SnZn3S2Se2 (Cmm2)

SnZn3S2Se2 was derived from PbZn3S2Se2 (Cmm2; itself made from CdZn3Se4 by substitution) by replacing Pb by Sn.

We optimised the atoms and lattice with plane-wave PBEsol in VASP, keeping the symmetry. We then ran the hybrid HSE06 (VASP) on the result. For comparison we relaxed it with the machine-learned potential MACE-MPA-0.

Computing times, on virtual CPUs of a shared Intel Xeon server
Method | k-points | One run
PBEsol (VASP) | 5×5×5 | not given
HLE17 (VASP) | 5×5×5 | not given
r2SCAN (GPAW) | 5×5×5 | 15 min on 8 CPUs
SOGGA11-X (VASP) | 3×3×3 | not given
HSE06 (VASP) | 3×3×3 | not given
MACE-MPA-0 | n/a | under 1 s on 1 CPU
One run is the wall time to compute the 8-atom cell from scratch, at fixed geometry with those k-points, plus any analysis of its bands, orbitals and charges, which differs between methods. Semilocal runs correct the energies, forces and stresses of HSE06 (VASP) for a coarse k-mesh, and a single run's time leaves them out.

The formation energy's elemental references include the S8 molecule. The HSE06 k-mesh is coarse, which can put its gap about 0.05 eV off.

{"space_group": "Cmm2 (No. 35)", "abc_angstrom": [7.738, 9.098, 5.133], "angles": [90, 90, 90], "sites": [["S", "4e", 0, 0.2921, 0.7538], ["Zn", "4c", 0.25, 0.25, 0.5135], ["Zn", "2b", 0, 0.5, 0.0092], ["Se", "4d", 0.2411, 0, 0.2821], ["Sn", "2a", 0, 0, 0.8919]]}

Property | Method and value
Band gap (eV) | PBEsol gives 0.29, HSE06 gives 0.99
Formation energy (eV/atom) | PBEsol gives −0.530, MACE-MPA-0 gives −0.559
Volume per atom (Å³) | PBEsol gives 22.59, MACE-MPA-0 gives 24.14
Mean static permittivity | PBEsol gives 15.5
Bulk modulus (GPa) | PBEsol gives 49, MACE-MPA-0 gives 40
Harmonic-mean electron mass (m_e) | HSE06 gives 0.269

SOGGA11-X typically makes a semiconductor's gap 1.6 eV too wide. The hybrid SOGGA11-X in the program VASP disagrees on the band gap, giving 2.65 eV. HLE17 in the program VASP disagrees on the band gap, giving 1.25 eV.

At 0 K, PBEsol finds no imaginary vibration at the zone centre, though MACE-MPA-0 finds a vibration that is very soft or unstable.